Relaxed structures: Ga3Al3P4As2

One point defect at a time was put into Ga3Al3P4As2: As-on-Al antisite (site 1 of 3); Al vacancy (site 3 of 3). The perfect cell has 48 atoms. Its lattice was held, and the atoms relaxed.

A neutral As-on-Al antisite (site 1 of 3) in Ga3Al3P4As2 (P3m1), 48-atom cell, relaxed in r2SCAN:
{"group": "P3m1", "cell": {"a": 7.826, "c": 19.174}, "sites": [["Al", "1a", 0, 0, 0.8359], ["Al", "1c", "2/3", "1/3", 0.5004], ["Al", "3d", 0.0029, 0.5015, 0.3371], ["Al", "3d", 0.1676, 0.3351, 0.5029], ["Al", "3d", 0.5003, 0.0007, 0.8362], ["As", "1a", 0, 0, 0.3372], ["As", "1b", "1/3", "2/3", 0.2904], ["As", "1b", "1/3", "2/3", 0.7937], ["As", "3d", 0.3335, 0.1668, 0.7916], ["As", "3d", 0.3468, 0.1734, 0.2874], ["Ga", "1b", "1/3", "2/3", 0.1623], ["Ga", "1b", "1/3", "2/3", 0.6671], ["Ga", "1c", "2/3", "1/3", 0.9979], ["Ga", "3d", 0.1668, 0.3336, 0.9991], ["Ga", "3d", 0.3331, 0.1665, 0.6639], ["Ga", "3d", 0.335, 0.1675, 0.1602], ["P", "1a", 0, 0, 0.4725], ["P", "1a", 0, 0, 0.9595], ["P", "1c", "2/3", "1/3", 0.1201], ["P", "1c", "2/3", "1/3", 0.6239], ["P", "3d", 0.0002, 0.5001, 0.9593], ["P", "3d", 0.0007, 0.5003, 0.4605], ["P", "3d", 0.1669, 0.3337, 0.1224], ["P", "3d", 0.1683, 0.3366, 0.6258]]}

A neutral As-on-Al antisite (site 1 of 3) in Ga3Al3P4As2 (P3m1), 48-atom cell, relaxed in PBEsol:
{"group": "P3m1", "cell": {"a": 7.812, "c": 19.139}, "sites": [["Al", "1a", 0, 0, 0.8364], ["Al", "1c", "2/3", "1/3", 0.5008], ["Al", "3d", 0.0003, 0.5002, 0.8364], ["Al", "3d", 0.0054, 0.5027, 0.339], ["Al", "3d", 0.167, 0.334, 0.5012], ["As", "1a", 0, 0, 0.3339], ["As", "1b", "1/3", "2/3", 0.2902], ["As", "1b", "1/3", "2/3", 0.7916], ["As", "3d", 0.3334, 0.1667, 0.7915], ["As", "3d", 0.3517, 0.1759, 0.2894], ["Ga", "1b", "1/3", "2/3", 0.1623], ["Ga", "1b", "1/3", "2/3", 0.6639], ["Ga", "1c", "2/3", "1/3", 0.9986], ["Ga", "3d", 0.1667, 0.3335, 0.9997], ["Ga", "3d", 0.3333, 0.1667, 0.6638], ["Ga", "3d", 0.3343, 0.1672, 0.1613], ["P", "1a", 0, 0, 0.4627], ["P", "1a", 0, 0, 0.9602], ["P", "1c", "2/3", "1/3", 0.1215], ["P", "1c", "2/3", "1/3", 0.6242], ["P", "3d", 0.0003, 0.5001, 0.4616], ["P", "3d", 0.0005, 0.5002, 0.9598], ["P", "3d", 0.1666, 0.3331, 0.6243], ["P", "3d", 0.1667, 0.3333, 0.1232]]}

A neutral Al vacancy (site 3 of 3) in Ga3Al3P4As2 (P3m1), 48-atom cell, spin-polarized, relaxed in r2SCAN:
{"group": "P3m1", "cell": {"a": 7.826, "c": 19.174}, "sites": [["Al", "1a", 0, 0, 0.5007], ["Al", "1b", "1/3", "2/3", 0.336], ["Al", "3d", 0.0002, 0.5001, 0.5003], ["Al", "3d", 0.3332, 0.1666, 0.336], ["Al", "3d", 0.3333, 0.1666, 0.8359], ["As", "1c", "2/3", "1/3", 0.2907], ["As", "1c", "2/3", "1/3", 0.7912], ["As", "3d", 0.1667, 0.3334, 0.2908], ["As", "3d", 0.1747, 0.3494, 0.7934], ["Ga", "1a", 0, 0, 0.9998], ["Ga", "1c", "2/3", "1/3", 0.1624], ["Ga", "1c", "2/3", "1/3", 0.6633], ["Ga", "3d", 0.1666, 0.3332, 0.1628], ["Ga", "3d", 0.1671, 0.3343, 0.6659], ["Ga", "3d", 0.5002, 0.0003, 0.9988], ["P", "1a", 0, 0, 0.1231], ["P", "1a", 0, 0, 0.6248], ["P", "1b", "1/3", "2/3", 0.4597], ["P", "1b", "1/3", "2/3", 0.9619], ["P", "3d", 0.0007, 0.5003, 0.6238], ["P", "3d", 0.0007, 0.5004, 0.1229], ["P", "3d", 0.3333, 0.1666, 0.9595], ["P", "3d", 0.3333, 0.1667, 0.4599]]}

A neutral Al vacancy (site 3 of 3) in Ga3Al3P4As2 (P3m1), 48-atom cell, spin-polarized, relaxed in PBEsol:
{"group": "P3m1", "cell": {"a": 7.812, "c": 19.139}, "sites": [["Al", "1a", 0, 0, 0.5031], ["Al", "1b", "1/3", "2/3", 0.3361], ["Al", "3d", 0.0004, 0.5002, 0.5011], ["Al", "3d", 0.3277, 0.1639, 0.8347], ["Al", "3d", 0.3333, 0.1667, 0.3363], ["As", "1c", "2/3", "1/3", 0.2897], ["As", "1c", "2/3", "1/3", 0.7919], ["As", "3d", 0.1667, 0.3334, 0.2903], ["As", "3d", 0.1853, 0.3706, 0.7966], ["Ga", "1a", 0, 0, 0.9988], ["Ga", "1c", "2/3", "1/3", 0.1604], ["Ga", "1c", "2/3", "1/3", 0.6642], ["Ga", "3d", 0.0043, 0.5021, 0.9965], ["Ga", "3d", 0.1667, 0.3334, 0.1618], ["Ga", "3d", 0.168, 0.336, 0.6683], ["P", "1a", 0, 0, 0.1224], ["P", "1a", 0, 0, 0.6282], ["P", "1b", "1/3", "2/3", 0.4602], ["P", "1b", "1/3", "2/3", 0.9537], ["P", "3d", 0.0012, 0.5006, 0.625], ["P", "3d", 0.0018, 0.5009, 0.1214], ["P", "3d", 0.3328, 0.1664, 0.4608], ["P", "3d", 0.3334, 0.1667, 0.9588]]}
